Relaxed structures: Fe5Co4Ni

Films of Fe5Co4Ni with (110) faces were cut to different thicknesses. Each has the bulk's composition, and bare surfaces. The in-plane lattice was held at the bulk's, and all atoms relaxed.

Fe5Co4Ni (P4/mmm), spin-polarized, relaxed in PBEsol:
{"group": "P4/mmm", "cell": {"a": 2.8, "c": 14.029}, "sites": [["Co", "2h", 0.5, 0.5, 0.1001], ["Co", "2h", 0.5, 0.5, 0.3006], ["Fe", "1a", 0, 0, 0], ["Fe", "2g", 0, 0, 0.2003], ["Fe", "2g", 0, 0, 0.3992], ["Ni", "1d", 0.5, 0.5, 0.5]]}

The (110) surface of Fe5Co4Ni (P4/mmm), 4.0 Å film, spin-polarized, relaxed in PBEsol:
20
Lattice="14.0292 0 0 0 3.9603 0 0 0 14.9802" pbc="T T F"
Fe 5.575 1.98 6.445
Fe 8.455 1.98 6.445
Fe 0 1.98 6.501
Fe 2.808 1.98 6.491
Fe 11.222 1.98 6.491
Co 1.413 0 6.621
Co 4.23 0 6.629
Co 9.799 0 6.629
Co 12.616 0 6.621
Ni 7.015 0 6.652
Ni 7.015 1.98 8.328
Co 1.413 1.98 8.36
Co 4.23 1.98 8.352
Co 9.799 1.98 8.352
Co 12.616 1.98 8.36
Fe 0 0 8.479
Fe 2.808 0 8.489
Fe 5.575 0 8.535
Fe 8.455 0 8.535
Fe 11.222 0 8.489

The (110) surface of Fe5Co4Ni (P4/mmm), 5.9 Å film, spin-polarized, relaxed in PBEsol:
30
Lattice="14.0292 0 0 0 3.9603 0 0 0 16.9604" pbc="T T F"
Fe 5.575 1.98 6.443
Fe 8.454 1.98 6.443
Fe 0 1.98 6.489
Fe 2.809 1.98 6.483
Fe 11.22 1.98 6.483
Co 1.407 0 6.599
Co 4.223 0 6.6
Ni 7.015 0 6.608
Co 9.807 0 6.6
Co 12.622 0 6.599
Fe 0 0 8.48
Fe 2.804 0 8.48
Fe 5.584 0 8.48
Fe 8.445 0 8.48
Fe 11.225 0 8.48
Co 1.409 1.98 8.48
Co 4.232 1.98 8.48
Ni 7.015 1.98 8.48
Co 9.798 1.98 8.48
Co 12.62 1.98 8.48
Co 1.407 0 10.362
Co 4.223 0 10.36
Ni 7.015 0 10.353
Co 9.807 0 10.36
Co 12.622 0 10.362
Fe 0 1.98 10.471
Fe 2.809 1.98 10.477
Fe 5.575 1.98 10.518
Fe 8.454 1.98 10.518
Fe 11.22 1.98 10.477

The (110) surface of Fe5Co4Ni (P4/mmm), 7.9 Å film, spin-polarized, relaxed in PBEsol:
40
Lattice="14.0292 0 0 0 3.9603 0 0 0 18.9406" pbc="T T F"
Fe 5.559 1.98 6.378
Fe 8.471 1.98 6.378
Fe 0 1.98 6.487
Fe 2.814 1.98 6.48
Fe 11.215 1.98 6.48
Co 1.415 0 6.627
Co 4.238 0 6.63
Ni 7.015 0 6.582
Co 9.791 0 6.63
Co 12.614 0 6.627
Ni 7.015 1.98 8.289
Fe 0 0 8.481
Fe 2.829 0 8.487
Fe 5.642 0 8.516
Fe 8.388 0 8.516
Fe 11.201 0 8.487
Co 1.417 1.98 8.47
Co 4.252 1.98 8.451
Co 9.777 1.98 8.451
Co 12.612 1.98 8.47
Fe 5.642 1.98 10.424
Fe 8.388 1.98 10.424
Co 1.417 0 10.47
Co 4.252 0 10.489
Co 9.777 0 10.489
Co 12.612 0 10.47
Fe 0 1.98 10.46
Fe 2.829 1.98 10.454
Fe 11.201 1.98 10.454
Ni 7.015 0 10.652
Co 1.415 1.98 12.313
Co 4.238 1.98 12.311
Co 9.791 1.98 12.311
Co 12.614 1.98 12.313
Ni 7.015 1.98 12.359
Fe 0 0 12.453
Fe 2.814 0 12.461
Fe 11.215 0 12.461
Fe 5.559 0 12.563
Fe 8.471 0 12.563
